Relaxed structures: TaNb4CrN6

A uniaxial stress strained TaNb4CrN6 along [11-20]. Positive strain is tensile. The atoms and the rest of the lattice relaxed, so that the only stress is the imposed one.

TaNb4CrN6 (P3m1), relaxed in r2SCAN (VASP):
{"group": "P3m1", "cell": {"a": 2.925, "c": 16.918}, "sites": [["Cr", "1a", 0, 0, 0.0829], ["N", "1c", "2/3", "1/3", 0.0084], ["N", "1c", "2/3", "1/3", 0.1594], ["N", "1c", "2/3", "1/3", 0.3269], ["N", "1c", "2/3", "1/3", 0.4979], ["N", "1c", "2/3", "1/3", 0.6687], ["N", "1c", "2/3", "1/3", 0.8391], ["Nb", "1a", 0, 0, 0.4128], ["Nb", "1a", 0, 0, 0.5834], ["Nb", "1a", 0, 0, 0.754], ["Nb", "1a", 0, 0, 0.9247], ["Ta", "1a", 0, 0, 0.2417]]}

TaNb4CrN6 (P3m1), relaxed in PBEsol (VASP):
{"group": "P3m1", "cell": {"a": 2.906, "c": 16.811}, "sites": [["Cr", "1a", 0, 0, 0.0828], ["N", "1c", "2/3", "1/3", 0.0083], ["N", "1c", "2/3", "1/3", 0.159], ["N", "1c", "2/3", "1/3", 0.3272], ["N", "1c", "2/3", "1/3", 0.498], ["N", "1c", "2/3", "1/3", 0.6687], ["N", "1c", "2/3", "1/3", 0.8391], ["Nb", "1a", 0, 0, 0.4129], ["Nb", "1a", 0, 0, 0.5835], ["Nb", "1a", 0, 0, 0.754], ["Nb", "1a", 0, 0, 0.9246], ["Ta", "1a", 0, 0, 0.2418]]}

TaNb4CrN6 (P3m1), relaxed in vdW-DF-cx (SIESTA):
{"group": "P3m1", "cell": {"a": 2.912, "c": 16.896}, "sites": [["Cr", "1a", 0, 0, 0.0829], ["N", "1c", "2/3", "1/3", 0.0088], ["N", "1c", "2/3", "1/3", 0.1592], ["N", "1c", "2/3", "1/3", 0.3268], ["N", "1c", "2/3", "1/3", 0.4979], ["N", "1c", "2/3", "1/3", 0.6687], ["N", "1c", "2/3", "1/3", 0.8391], ["Nb", "1a", 0, 0, 0.4128], ["Nb", "1a", 0, 0, 0.5834], ["Nb", "1a", 0, 0, 0.7539], ["Nb", "1a", 0, 0, 0.9246], ["Ta", "1a", 0, 0, 0.2419]]}

TaNb4CrN6 (P3m1), -0.8% uniaxial strain along [11-20], relaxed in r2SCAN (VASP):
{"group": "Cm", "cell": {"a": 5.077, "b": 2.901, "c": 16.936, "beta": 90.01}, "sites": [["Cr", "2a", 0.4994, 0.5, 0.9171], ["N", "2a", 0.3328, 0, 0.9915], ["N", "2a", 0.3331, 0, 0.8407], ["N", "2a", 0.3332, 0, 0.1609], ["N", "2a", 0.3333, 0, 0.3313], ["N", "2a", 0.3334, 0, 0.6731], ["N", "2a", 0.3334, 0, 0.5021], ["Nb", "2a", 0.0001, 0, 0.0753], ["Nb", "2a", 0.0002, 0, 0.246], ["Nb", "2a", 0.0004, 0, 0.4166], ["Nb", "2a", 0.0004, 0, 0.5872], ["Ta", "2a", 0.0003, 0, 0.7583]]}

TaNb4CrN6 (P3m1), -0.8% uniaxial strain along [11-20], relaxed in PBEsol (VASP):
{"group": "Cm", "cell": {"a": 5.044, "b": 2.882, "c": 16.828, "beta": 90.01}, "sites": [["Cr", "2a", 0.4993, 0.5, 0.9172], ["N", "2a", 0.3327, 0, 0.9915], ["N", "2a", 0.3331, 0, 0.1609], ["N", "2a", 0.3331, 0, 0.8411], ["N", "2a", 0.3333, 0, 0.3312], ["N", "2a", 0.3333, 0, 0.6728], ["N", "2a", 0.3333, 0, 0.502], ["Nb", "2a", 0.0002, 0, 0.0754], ["Nb", "2a", 0.0004, 0, 0.246], ["Nb", "2a", 0.0005, 0, 0.4165], ["Nb", "2a", 0.0005, 0, 0.5871], ["Ta", "2a", 0.0004, 0, 0.7582]]}

TaNb4CrN6 (P3m1), -0.8% uniaxial strain along [11-20], relaxed in vdW-DF-cx (SIESTA):
{"group": "Cm", "cell": {"a": 5.056, "b": 2.889, "c": 16.915, "beta": 90.0}, "sites": [["Cr", "2a", 0.4995, 0.5, 0.9171], ["N", "2a", 0.3329, 0, 0.991], ["N", "2a", 0.333, 0, 0.8409], ["N", "2a", 0.3331, 0, 0.1609], ["N", "2a", 0.3332, 0, 0.6732], ["N", "2a", 0.3332, 0, 0.3313], ["N", "2a", 0.3333, 0, 0.5021], ["Nb", "2a", 0.0003, 0, 0.0754], ["Nb", "2a", 0.0004, 0, 0.2461], ["Nb", "2a", 0.0004, 0, 0.5872], ["Nb", "2a", 0.0004, 0, 0.4166], ["Ta", "2a", 0.0003, 0, 0.7581]]}

TaNb4CrN6 (P3m1), +0.8% uniaxial strain along [11-20], relaxed in r2SCAN (VASP):
{"group": "Cm", "cell": {"a": 5.054, "b": 2.948, "c": 16.902, "beta": 90.01}, "sites": [["Cr", "2a", 0.4992, 0.5, 0.9172], ["N", "2a", 0.1661, 0.5, 0.9917], ["N", "2a", 0.1665, 0.5, 0.1609], ["N", "2a", 0.1665, 0.5, 0.8405], ["N", "2a", 0.1667, 0.5, 0.3314], ["N", "2a", 0.1668, 0.5, 0.673], ["N", "2a", 0.1668, 0.5, 0.5021], ["Nb", "2a", 0, 0, 0.0753], ["Nb", "2a", 0.0002, 0, 0.246], ["Nb", "2a", 0.0004, 0, 0.4166], ["Nb", "2a", 0.0004, 0, 0.5872], ["Ta", "2a", 0.0004, 0, 0.7583]]}

TaNb4CrN6 (P3m1), +0.8% uniaxial strain along [11-20], relaxed in PBEsol (VASP):
{"group": "Cm", "cell": {"a": 5.021, "b": 2.929, "c": 16.792, "beta": 90.01}, "sites": [["Cr", "2a", 0.4993, 0.5, 0.9172], ["N", "2a", 0.166, 0.5, 0.9918], ["N", "2a", 0.1664, 0.5, 0.161], ["N", "2a", 0.1664, 0.5, 0.8408], ["N", "2a", 0.1666, 0.5, 0.3313], ["N", "2a", 0.1666, 0.5, 0.6728], ["N", "2a", 0.1667, 0.5, 0.502], ["Nb", "2a", 0.0001, 0, 0.0754], ["Nb", "2a", 0.0004, 0, 0.246], ["Nb", "2a", 0.0005, 0, 0.5871], ["Nb", "2a", 0.0005, 0, 0.4165], ["Ta", "2a", 0.0004, 0, 0.7582]]}

TaNb4CrN6 (P3m1), +0.8% uniaxial strain along [11-20], relaxed in vdW-DF-cx (SIESTA):
{"group": "Cm", "cell": {"a": 5.033, "b": 2.936, "c": 16.877, "beta": 90.01}, "sites": [["Cr", "2a", 0.4995, 0.5, 0.9171], ["N", "2a", 0.166, 0.5, 0.9913], ["N", "2a", 0.1663, 0.5, 0.1609], ["N", "2a", 0.1665, 0.5, 0.8407], ["N", "2a", 0.1665, 0.5, 0.3313], ["N", "2a", 0.1667, 0.5, 0.5021], ["N", "2a", 0.1667, 0.5, 0.6731], ["Nb", "2a", 0.0001, 0, 0.0754], ["Nb", "2a", 0.0003, 0, 0.2461], ["Nb", "2a", 0.0005, 0, 0.4166], ["Nb", "2a", 0.0005, 0, 0.5872], ["Ta", "2a", 0.0005, 0, 0.7581]]}

TaNb4CrN6 (P3m1), +1.6% uniaxial strain along [11-20], relaxed in r2SCAN (VASP):
{"group": "Cm", "cell": {"a": 5.043, "b": 2.972, "c": 16.885, "beta": 90.02}, "sites": [["Cr", "2a", 0.4985, 0.5, 0.9172], ["N", "2a", 0.1655, 0.5, 0.9918], ["N", "2a", 0.1663, 0.5, 0.161], ["N", "2a", 0.1664, 0.5, 0.8403], ["N", "2a", 0.1666, 0.5, 0.3314], ["N", "2a", 0.1669, 0.5, 0.5021], ["N", "2a", 0.1669, 0.5, 0.673], ["Nb", "2a", 0.0001, 0, 0.0753], ["Nb", "2a", 0.0005, 0, 0.246], ["Nb", "2a", 0.0008, 0, 0.4166], ["Nb", "2a", 0.0009, 0, 0.5872], ["Ta", "2a", 0.0007, 0, 0.7583]]}

TaNb4CrN6 (P3m1), +1.6% uniaxial strain along [11-20], relaxed in PBEsol (VASP):
{"group": "Cm", "cell": {"a": 5.01, "b": 2.952, "c": 16.775, "beta": 90.01}, "sites": [["Cr", "2a", 0.4987, 0.5, 0.9172], ["N", "2a", 0.1655, 0.5, 0.9919], ["N", "2a", 0.1661, 0.5, 0.161], ["N", "2a", 0.1662, 0.5, 0.8407], ["N", "2a", 0.1665, 0.5, 0.3313], ["N", "2a", 0.1666, 0.5, 0.6727], ["N", "2a", 0.1667, 0.5, 0.502], ["Nb", "2a", 0.0003, 0, 0.0754], ["Nb", "2a", 0.0007, 0, 0.246], ["Nb", "2a", 0.001, 0, 0.5871], ["Nb", "2a", 0.001, 0, 0.4165], ["Ta", "2a", 0.0008, 0, 0.7582]]}

TaNb4CrN6 (P3m1), +1.6% uniaxial strain along [11-20], relaxed in vdW-DF-cx (SIESTA):
{"group": "Cm", "cell": {"a": 5.022, "b": 2.959, "c": 16.86, "beta": 90.01}, "sites": [["Cr", "2a", 0.4991, 0.5, 0.9172], ["N", "2a", 0.1658, 0.5, 0.9914], ["N", "2a", 0.1661, 0.5, 0.8405], ["N", "2a", 0.1662, 0.5, 0.161], ["N", "2a", 0.1663, 0.5, 0.3313], ["N", "2a", 0.1664, 0.5, 0.5021], ["N", "2a", 0.1665, 0.5, 0.6731], ["Nb", "2a", 0.0006, 0, 0.0754], ["Nb", "2a", 0.0007, 0, 0.2461], ["Nb", "2a", 0.0007, 0, 0.4166], ["Nb", "2a", 0.0008, 0, 0.5872], ["Ta", "2a", 0.0007, 0, 0.7581]]}

TaNb4CrN6 (P3m1), +1.6% uniaxial strain along [11-20], other dimensions held, relaxed in r2SCAN (VASP):
{"group": "Cm", "cell": {"a": 5.066, "b": 2.972, "c": 16.918, "beta": 90.0}, "sites": [["Cr", "2a", 0.4987, 0.5, 0.0828], ["N", "2a", 0.1659, 0.5, 0.0082], ["N", "2a", 0.1664, 0.5, 0.1598], ["N", "2a", 0.1664, 0.5, 0.839], ["N", "2a", 0.1667, 0.5, 0.6686], ["N", "2a", 0.1669, 0.5, 0.327], ["N", "2a", 0.1669, 0.5, 0.4979], ["Nb", "2a", 0.0001, 0, 0.9247], ["Nb", "2a", 0.0004, 0, 0.754], ["Nb", "2a", 0.0006, 0, 0.5834], ["Nb", "2a", 0.0006, 0, 0.4128], ["Ta", "2a", 0.0005, 0, 0.2417]]}

TaNb4CrN6 (P3m1), +1.6% uniaxial strain along [11-20], other dimensions held, relaxed in PBEsol (VASP):
{"group": "Cm", "cell": {"a": 5.033, "b": 2.952, "c": 16.81, "beta": 90.0}, "sites": [["Cr", "2a", 0.4989, 0.5, 0.0827], ["N", "2a", 0.1658, 0.5, 0.008], ["N", "2a", 0.1663, 0.5, 0.1595], ["N", "2a", 0.1663, 0.5, 0.839], ["N", "2a", 0.1666, 0.5, 0.6687], ["N", "2a", 0.1666, 0.5, 0.3272], ["N", "2a", 0.1667, 0.5, 0.498], ["Nb", "2a", 0.0003, 0, 0.9246], ["Nb", "2a", 0.0005, 0, 0.754], ["Nb", "2a", 0.0007, 0, 0.4129], ["Nb", "2a", 0.0007, 0, 0.5835], ["Ta", "2a", 0.0005, 0, 0.2418]]}

TaNb4CrN6 (P3m1), +1.6% uniaxial strain along [11-20], other dimensions held, relaxed in vdW-DF-cx (SIESTA):
{"group": "Cm", "cell": {"a": 5.045, "b": 2.959, "c": 16.896, "beta": 90.0}, "sites": [["Cr", "2a", 0.4991, 0.5, 0.0828], ["N", "2a", 0.1657, 0.5, 0.0086], ["N", "2a", 0.1662, 0.5, 0.839], ["N", "2a", 0.1663, 0.5, 0.1596], ["N", "2a", 0.1665, 0.5, 0.6686], ["N", "2a", 0.1667, 0.5, 0.4979], ["N", "2a", 0.1667, 0.5, 0.3269], ["Nb", "2a", 0.0002, 0, 0.9245], ["Nb", "2a", 0.0005, 0, 0.7539], ["Nb", "2a", 0.0007, 0, 0.5834], ["Nb", "2a", 0.0008, 0, 0.4128], ["Ta", "2a", 0.0006, 0, 0.2419]]}
